Relaxed structures: CuPN2

The amount of Pt in CuPN2 was varied, by putting it in place of one P atom in cells of 64, 40 and 16 atoms. In each cell the atoms and the lattice relaxed.

CuPN2 (I-42d), relaxed in HISS (our DFT code):
{"group": "I-42d", "cell": {"a": 4.474, "c": 7.594}, "sites": [["Cu", "4a", 0, 0, 0], ["N", "8d", 0.1595, 0.75, 0.625], ["P", "4b", 0, 0, 0.5]]}

CuPN2 (I-42d), relaxed in LDA (SIESTA):
{"group": "I-42d", "cell": {"a": 4.391, "c": 7.737}, "sites": [["Cu", "4a", 0, 0, 0], ["N", "8d", 0.1761, 0.75, 0.625], ["P", "4b", 0, 0, 0.5]]}

Pt substituting for P in CuPN2 (I-42d), 6.25% Pt, spin-polarized, relaxed in r2SCAN (our DFT code):
{"group": "I-4", "cell": {"a": 8.936, "c": 15.631}, "sites": [["Cu", "2c", 0, 0.5, 0.25], ["Cu", "2d", 0, 0.5, 0.75], ["Cu", "4e", 0, 0, 0.2505], ["Cu", "8g", 0.002, 0.7524, 0.3764], ["Cu", "8g", 0.005, 0.7551, 0.8812], ["Cu", "8g", 0.2488, 0.75, 0.0031], ["N", "8g", 0.0817, 0.3752, 0.0637], ["N", "8g", 0.0818, 0.3753, 0.5632], ["N", "8g", 0.0819, 0.8748, 0.5626], ["N", "8g", 0.1072, 0.8576, 0.0776], ["N", "8g", 0.1223, 0.1687, 0.1876], ["N", "8g", 0.1241, 0.669, 0.6891], ["N", "8g", 0.126, 0.168, 0.6876], ["N", "8g", 0.1263, 0.6572, 0.193], ["P", "2b", 0, 0, 0.5], ["P", "4f", 0, 0.5, 0.0007], ["P", "8g", 0.0001, 0.75, 0.626], ["P", "8g", 0.005, 0.7424, 0.13], ["P", "8g", 0.2476, 0.2488, 0.249], ["Pt", "2a", 0, 0, 0]]}

Pt substituting for P in CuPN2 (I-42d), 6.25% Pt, spin-polarized, relaxed in PBEsol (our DFT code):
{"group": "I-4", "cell": {"a": 8.849, "c": 15.757}, "sites": [["Cu", "2c", 0, 0.5, 0.25], ["Cu", "2d", 0, 0.5, 0.75], ["Cu", "4e", 0, 0, 0.251], ["Cu", "8g", 0.0019, 0.7523, 0.3761], ["Cu", "8g", 0.0043, 0.7529, 0.8791], ["Cu", "8g", 0.2484, 0.7497, 0.0026], ["N", "8g", 0.0848, 0.375, 0.5629], ["N", "8g", 0.0852, 0.3749, 0.0636], ["N", "8g", 0.0853, 0.875, 0.5626], ["N", "8g", 0.1089, 0.8584, 0.0769], ["N", "8g", 0.1229, 0.1653, 0.1879], ["N", "8g", 0.1242, 0.665, 0.6887], ["N", "8g", 0.1255, 0.1648, 0.6877], ["N", "8g", 0.1266, 0.6551, 0.1923], ["P", "2b", 0, 0, 0.5], ["P", "4f", 0, 0.5, 0.0009], ["P", "8g", 0.0003, 0.75, 0.6257], ["P", "8g", 0.0044, 0.743, 0.1297], ["P", "8g", 0.2482, 0.2488, 0.2492], ["Pt", "2a", 0, 0, 0]]}

Pt substituting for P in CuPN2 (I-42d), 6.25% Pt, spin-polarized, relaxed in HSE06 (our DFT code):
{"group": "I-4", "cell": {"a": 8.971, "c": 15.548}, "sites": [["Cu", "2c", 0, 0.5, 0.25], ["Cu", "2d", 0, 0.5, 0.75], ["Cu", "4e", 0, 0, 0.2509], ["Cu", "8g", 0.0017, 0.7522, 0.3759], ["Cu", "8g", 0.0036, 0.7517, 0.8793], ["Cu", "8g", 0.2474, 0.7508, 0.0029], ["N", "8g", 0.0796, 0.3746, 0.0636], ["N", "8g", 0.0799, 0.3752, 0.5627], ["N", "8g", 0.0802, 0.8747, 0.5624], ["N", "8g", 0.102, 0.8621, 0.078], ["N", "8g", 0.1236, 0.1704, 0.188], ["N", "8g", 0.1245, 0.6702, 0.6884], ["N", "8g", 0.1253, 0.1702, 0.6875], ["N", "8g", 0.1262, 0.6606, 0.1924], ["P", "2b", 0, 0, 0.5], ["P", "4f", 0, 0.5, 0.001], ["P", "8g", 0.0002, 0.75, 0.6255], ["P", "8g", 0.0034, 0.743, 0.1305], ["P", "8g", 0.2487, 0.2491, 0.2492], ["Pt", "2a", 0, 0, 0]]}

Pt substituting for P in CuPN2 (I-42d), 6.25% Pt, spin-polarized, relaxed in HISS (our DFT code):
{"group": "I-4", "cell": {"a": 8.946, "c": 15.46}, "sites": [["Cu", "2c", 0, 0.5, 0.25], ["Cu", "2d", 0, 0.5, 0.75], ["Cu", "4e", 0, 0, 0.251], ["Cu", "8g", 0.0016, 0.7522, 0.3757], ["Cu", "8g", 0.0039, 0.751, 0.879], ["Cu", "8g", 0.2476, 0.7509, 0.0026], ["N", "8g", 0.0783, 0.3746, 0.0637], ["N", "8g", 0.0788, 0.3752, 0.5625], ["N", "8g", 0.0791, 0.8747, 0.5624], ["N", "8g", 0.0999, 0.8633, 0.0779], ["N", "8g", 0.1239, 0.1716, 0.1881], ["N", "8g", 0.1245, 0.6713, 0.6883], ["N", "8g", 0.1252, 0.1714, 0.6875], ["N", "8g", 0.1261, 0.6623, 0.1922], ["P", "2b", 0, 0, 0.5], ["P", "4f", 0, 0.5, 0.001], ["P", "8g", 0.0003, 0.75, 0.6254], ["P", "8g", 0.0029, 0.7431, 0.1306], ["P", "8g", 0.249, 0.2491, 0.2493], ["Pt", "2a", 0, 0, 0]]}

Pt substituting for P in CuPN2 (I-42d), 10% Pt, spin-polarized, relaxed in r2SCAN (our DFT code):
40
Lattice="0.0702 0.0399 -7.9111 2.2845 6.6954 -4.0087 6.7547 -2.1956 -4.0035" pbc="T T T"
P 6.87 4.496 -13.9
N 5.719 5.215 -12.972
N 7.95 3.754 -12.881
P 4.593 4.475 -12.003
Cu 6.828 2.292 -11.918
P 8.931 4.512 -11.771
N 3.729 5.537 -11.171
N 5.353 3.409 -10.973
N 3.869 1.175 -10.877
N 5.381 -1.057 -10.826
Cu 2.374 4.579 -10.065
P 4.601 2.328 -9.97
Cu 6.969 -0.024 -9.913
Cu 6.756 4.502 -9.788
N 3.452 3.13 -9.067
N 1.211 1.57 -8.993
N 5.699 1.557 -8.992
N 7.926 2.948 -8.959
P 2.379 2.313 -8.09
Cu 4.626 0.045 -7.988
P 6.792 2.259 -7.972
Cu 4.525 4.579 -8.036
Cu 0.122 0.104 -7.726
N 3.28 1.222 -7.323
N 7.463 1.139 -6.967
N 1.571 3.335 -7.013
N 6.066 3.371 -6.991
N 2.978 5.58 -6.869
N 5.85 -1.095 -6.797
Cu 4.497 2.207 -6.107
P 2.266 4.416 -5.964
P 6.709 0.063 -5.946
Pt 2.167 0.295 -5.915
N 3.42 3.623 -5.055
N 5.631 0.786 -4.922
N 3.465 -0.823 -4.785
N 0.946 0.917 -4.516
Cu 2.273 2.217 -4.119
P 4.546 0.009 -3.915
Cu 2.276 0.001 -2.035

Pt substituting for P in CuPN2 (I-42d), 10% Pt, spin-polarized, relaxed in PBEsol (our DFT code):
40
Lattice="0.0686 0.037 -7.9593 2.2625 6.6252 -4.0308 6.6965 -2.1763 -4.0277" pbc="T T T"
P 6.808 4.449 -13.988
N 7.881 3.678 -12.97
N 5.673 5.19 -13.044
P 4.556 4.434 -12.066
Cu 6.769 2.26 -11.979
P 8.846 4.455 -11.851
N 3.674 5.477 -11.213
N 5.331 3.372 -11.032
N 5.348 -1.049 -10.91
N 3.801 1.162 -10.95
Cu 2.34 4.509 -10.126
Cu 6.88 -0.007 -9.972
P 4.558 2.299 -10.025
Cu 6.7 4.441 -9.852
N 5.658 1.507 -9.052
N 3.422 3.105 -9.103
N 1.195 1.515 -9.037
N 7.864 2.95 -9.012
Cu 4.609 0.036 -8.058
P 2.359 2.271 -8.119
P 6.739 2.234 -8.021
Cu 4.493 4.516 -8.044
Cu 0.118 0.105 -7.808
N 3.268 1.188 -7.333
N 7.435 1.125 -7.005
N 1.531 3.296 -7.049
N 5.981 3.332 -7.034
N 2.986 5.517 -6.924
N 5.776 -1.092 -6.841
Cu 4.467 2.195 -6.144
P 6.652 0.057 -5.983
P 2.251 4.369 -5.998
Pt 2.133 0.289 -5.936
N 3.396 3.569 -5.078
N 5.577 0.807 -4.963
N 3.425 -0.835 -4.841
N 0.912 0.946 -4.566
Cu 2.256 2.201 -4.117
P 4.499 0.009 -3.954
Cu 2.259 0.002 -2.055

Pt substituting for P in CuPN2 (I-42d), 10% Pt, spin-polarized, relaxed in HSE06 (our DFT code):
40
Lattice="0.0746 0.0462 -7.8638 2.3043 6.7221 -3.991 6.7829 -2.1913 -3.9813" pbc="T T T"
P 6.912 4.532 -13.829
N 5.765 5.241 -12.884
N 7.996 3.805 -12.815
Cu 6.873 2.314 -11.857
P 4.63 4.51 -11.923
P 8.989 4.539 -11.714
N 3.784 5.601 -11.094
N 5.372 3.44 -10.903
N 5.382 -1.047 -10.774
N 3.911 1.2 -10.824
Cu 2.386 4.613 -9.979
Cu 6.981 -0.003 -9.868
P 4.623 2.354 -9.919
Cu 6.811 4.525 -9.756
N 3.47 3.138 -9.025
N 1.226 1.595 -8.939
N 5.711 1.584 -8.927
N 7.96 2.947 -8.909
P 2.399 2.34 -8.059
Cu 4.629 0.076 -7.953
Cu 4.55 4.585 -7.952
P 6.826 2.278 -7.924
Cu 0.106 0.097 -7.724
N 3.304 1.23 -7.292
N 1.618 3.331 -6.959
N 7.484 1.145 -6.938
N 6.117 3.392 -6.949
N 5.904 -1.069 -6.788
N 2.975 5.603 -6.828
Cu 4.526 2.232 -6.04
P 6.747 0.074 -5.917
Pt 2.195 0.304 -5.908
P 2.289 4.436 -5.926
N 3.44 3.668 -5.005
N 5.664 0.782 -4.9
N 3.462 -0.79 -4.768
N 0.979 0.872 -4.521
Cu 2.276 2.22 -4.079
P 4.56 0.021 -3.907
Cu 2.288 0.003 -2.001

Pt substituting for P in CuPN2 (I-42d), 25% Pt, relaxed in r2SCAN (our DFT code):
16
Lattice="-2.1406 2.2188 4.0933 2.2887 -2.1266 4.127 4.5639 4.4832 0.136" pbc="T T T"
N 0.989 0.95 3.135
N 3.478 3.74 3.087
P 4.471 4.558 4.149
Cu 2.203 2.039 4.26
P 0.338 4.477 4.325
N 3.561 5.606 5.017
N 1.272 3.493 5.221
N 5.304 3.514 5.219
N 3.926 1.252 5.267
Cu 2.132 0.152 6.228
P 4.651 2.365 6.25
Pt 0.231 1.975 6.259
Cu 2.529 4.551 6.287
N 3.568 3.137 7.288
N 1.562 1.472 7.635
Cu 0.16 0.165 7.981

Pt substituting for P in CuPN2 (I-42d), 25% Pt, relaxed in PBEsol (our DFT code):
16
Lattice="-2.1274 2.2132 4.1102 2.2693 -2.1175 4.1393 4.5035 4.4407 0.1364" pbc="T T T"
P 2.432 2.232 0.235
N 0.997 0.957 3.139
N 3.422 3.677 3.113
P 4.423 4.518 4.166
Cu 2.19 2.051 4.272
N -1.004 1.131 4.895
N 1.253 3.468 5.249
N 5.265 3.477 5.243
N 3.843 1.229 5.287
Cu 2.122 0.145 6.25
Pt 0.219 1.969 6.266
P 4.59 2.336 6.276
Cu 2.498 4.529 6.315
N 3.507 3.12 7.315
N 1.523 1.441 7.648
Cu 0.126 0.158 8.006

Pt substituting for P in CuPN2 (I-42d), 25% Pt, relaxed in LDA (SIESTA):
16
Lattice="-2.1149 2.196 4.0855 2.2691 -2.1024 4.122 4.4744 4.3909 0.1427" pbc="T T T"
P 2.411 2.197 0.24
N 0.998 0.959 3.11
N 3.393 3.613 3.117
Cu 2.227 2.062 4.192
P 4.401 4.472 4.155
N -0.995 1.131 4.883
N 1.253 3.415 5.222
N 5.259 3.436 5.227
N 3.809 1.2 5.27
Cu 2.142 0.145 6.193
Pt 0.232 1.956 6.241
P 4.567 2.301 6.257
Cu 2.477 4.475 6.297
N 3.493 3.092 7.287
N 1.525 1.398 7.604
Cu 0.108 0.167 8.008
